Relaxed structures: AlBN2

In AlBN2, every Al atom was replaced by Sc, In or Sb. Each began in the structure of AlBN2, and the atoms and the lattice relaxed within its symmetry.

SbBN2 (Pmma), held on the lattice of AlBN2, relaxed in rev-vdW-DF2 (VASP):
{"group": "Pmma", "cell": {"a": 6.76, "b": 2.755, "c": 5.013}, "sites": [["B", "2e", 0.25, 0, 0.9532], ["N", "2e", 0.25, 0, 0.2183], ["N", "2f", 0.25, 0.5, 0.8606], ["Sb", "2f", 0.25, 0.5, 0.4753]]}
